Relaxed structures: YAgPb

In YAgPb, a fraction x of the Pb atoms was replaced by Si. Every composition used one cell of 9 atoms with 3 of these sites, and the atoms and the lattice relaxed.

YAgSi (P-62m), relaxed in PBE (VASP):
{"group": "P-62m", "cell": {"a": 7.056, "c": 4.2}, "sites": [["Ag", "3f", 0, 0.2499, 0], ["Si", "1b", 0, 0, 0.5], ["Si", "2c", "1/3", "2/3", 0], ["Y", "3g", 0, 0.5823, 0.5]]}
